Computed properties of Ba2La2CuO6 (I4/mmm)

This crystal was derived from Ba2Sc2MnO6 (I4/mmm; itself made from Tl2Ba2CuO6 by substitution) by replacing Sc by La, then replacing Mn by Cu.

How was it computed?
PBEsol: plane-wave DFT (VASP), gave the structure
PET-OMat-S: machine-learned potential, relaxed for itself

Computing times, on virtual CPUs of a shared server
Method | k-points | One run
PBEsol (VASP) | 8×8×8 | 2.1 min on 8 CPUs
PET-OMat-S | n/a | under 1 s on 1 CPU
One run is the wall time to compute the 11-atom cell from scratch, at fixed geometry with those k-points, plus any analysis of its bands, orbitals and charges, which differs between methods.

A machine-learned potential finds that this structure, once disturbed, distorts and gains at least 52 meV per atom. The density of states is a broadened average over interpolated bands, and can be 20% or more from the value at the Fermi level itself. The orbitals' densities at the program's own Fermi level add up to more than the PBEsol density of states. Two such values in three are over 10% too low, and some by half.

Where are the atoms?
data_Ba2La2CuO6
_symmetry_space_group_name_H-M 'I4/mmm'
_symmetry_Int_Tables_number 139
_cell_length_a 3.737
_cell_length_b 3.737
_cell_length_c 26.315
_cell_angle_alpha 90
_cell_angle_beta 90
_cell_angle_gamma 90
loop_
_atom_site_label
_atom_site_fract_x
_atom_site_fract_y
_atom_site_fract_z
O1 0 0 0.2074
O2 0 0 0.3845
O3 0 0.5 0
La1 0 0 0.3042
Cu1 0 0 0.5
Ba1 0 0 0.0748

What does the calculation predict?
Method | Formation energy (eV/atom) | Volume per atom (Å³) | Bulk modulus (GPa) | Density of states within 0.4 eV of E_F (states/eV per atom)
PBEsol | −2.570 | 16.70 | n/a | 0.10
PET-OMat-S | n/a | 17.56 | 80 | n/a

It has no band gap in PBEsol, and the states at the Fermi level are mainly Cu d and O p.

What is known of its stability?
At 0 K, PET-OMat-S finds it unstable, with imaginary vibration at the zone centre (down to 46i cm⁻¹).